Relaxed structures: Ta2Te3

One point defect at a time was put into a sheet of Ta2Te3: Te vacancy (site 3 of 3); Ta vacancy (11-fold site). The perfect cell has 30 atoms. Its lattice was held, and the atoms relaxed.

A neutral Te vacancy (site 3 of 3) in a sheet of Ta2Te3, 30-atom cell, relaxed in r2SCAN:
29
Lattice="0 10.7144 0 -10.3433 0 0 0 0 17.0707" pbc="T T F"
Te -5.772 0.87 6.452
Te -5.772 4.487 6.452
Te -5.764 8.036 6.492
Te -2.597 2.679 6.689
Te -2.612 6.25 6.704
Te -2.612 9.821 6.704
Te -8.962 2.679 6.785
Te -8.981 6.26 6.806
Te -8.981 9.812 6.806
Ta -0.611 0.905 7.621
Ta -0.611 4.452 7.621
Ta -0.61 8.036 7.683
Ta -3.947 0.855 8.514
Ta -6.343 2.679 8.463
Ta -3.947 4.502 8.514
Ta -6.375 6.244 8.52
Ta -6.375 9.828 8.52
Ta -3.942 8.036 8.569
Ta -9.753 2.679 9.43
Ta -9.747 6.222 9.469
Ta -9.747 9.85 9.469
Te -1.426 0.94 10.274
Te -1.426 4.417 10.274
Te -7.709 0.944 10.352
Te -7.709 4.414 10.352
Te -7.768 8.036 10.392
Te -1.349 8.036 10.353
Te -4.556 6.172 10.6
Te -4.556 9.9 10.6

A neutral Te vacancy (site 3 of 3) in a sheet of Ta2Te3, 30-atom cell, relaxed in PBEsol:
29
Lattice="0 10.5566 0 -10.1525 0 0 0 0 17.0707" pbc="T T F"
Te -5.663 0.863 6.438
Te -5.663 4.416 6.438
Te -5.649 7.917 6.515
Te -2.577 2.639 6.636
Te -2.589 6.157 6.688
Te -2.589 9.678 6.688
Te -8.739 2.639 6.822
Te -8.766 6.165 6.834
Te -8.766 9.67 6.834
Ta -0.617 0.896 7.625
Ta -0.617 4.382 7.625
Ta -0.617 7.917 7.685
Ta -3.864 0.889 8.504
Ta -6.25 2.639 8.473
Ta -3.864 4.389 8.504
Ta -6.301 6.122 8.522
Ta -6.301 9.713 8.522
Ta -3.822 7.917 8.575
Ta -9.549 2.639 9.433
Ta -9.544 6.114 9.467
Ta -9.544 9.721 9.467
Te -1.45 0.933 10.241
Te -1.45 4.345 10.241
Te -1.368 7.917 10.32
Te -7.537 0.93 10.403
Te -7.537 4.348 10.403
Te -7.596 7.917 10.408
Te -4.478 6.082 10.584
Te -4.478 9.753 10.584

A neutral Ta vacancy (11-fold site) in a sheet of Ta2Te3, 30-atom cell, relaxed in r2SCAN:
29
Lattice="0 10.7144 0 -10.3433 0 0 0 0 17.0707" pbc="T T F"
Te -5.712 8.036 6.427
Te -2.57 6.299 6.579
Te -2.57 9.773 6.579
Te -9.124 2.679 6.657
Te -5.769 0.948 6.836
Te -2.636 2.679 6.795
Te -5.769 4.409 6.836
Te -8.929 6.259 6.752
Te -8.929 9.813 6.752
Ta -0.637 0.86 7.579
Ta -0.637 4.497 7.579
Ta -0.591 8.036 7.583
Ta -6.459 6.473 8.542
Ta -3.884 8.036 8.522
Ta -6.459 9.599 8.542
Ta -3.815 0.582 8.589
Ta -3.815 4.775 8.589
Ta -9.729 2.679 9.368
Ta -9.678 6.28 9.404
Ta -9.678 9.792 9.404
Te -1.357 8.036 10.244
Te -1.338 0.87 10.258
Te -4.518 2.679 10.25
Te -1.338 4.487 10.258
Te -7.827 0.878 10.382
Te -7.827 4.479 10.382
Te -4.66 6.315 10.643
Te -7.796 8.036 10.566
Te -4.66 9.757 10.643

A neutral Ta vacancy (11-fold site) in a sheet of Ta2Te3, 30-atom cell, relaxed in PBEsol:
29
Lattice="0 10.5566 0 -10.1525 0 0 0 0 17.0707" pbc="T T F"
Te -5.6 7.917 6.421
Te -2.548 6.205 6.544
Te -2.548 9.63 6.544
Te -8.896 2.639 6.714
Te -5.678 0.953 6.808
Te -2.633 2.639 6.82
Te -5.678 4.325 6.808
Te -8.723 6.17 6.78
Te -8.723 9.665 6.78
Ta -0.63 0.842 7.596
Ta -0.63 4.436 7.596
Ta -0.592 7.917 7.599
Ta -6.358 6.367 8.539
Ta -3.775 7.917 8.517
Ta -6.358 9.468 8.539
Ta -3.733 0.553 8.579
Ta -3.733 4.725 8.579
Ta -9.549 2.639 9.389
Ta -9.49 6.184 9.412
Ta -9.49 9.651 9.412
Te -4.504 2.639 10.207
Te -1.366 7.917 10.242
Te -1.361 0.859 10.258
Te -1.361 4.42 10.258
Te -7.618 0.883 10.364
Te -7.618 4.396 10.364
Te -4.58 6.233 10.646
Te -7.615 7.917 10.58
Te -4.58 9.602 10.646
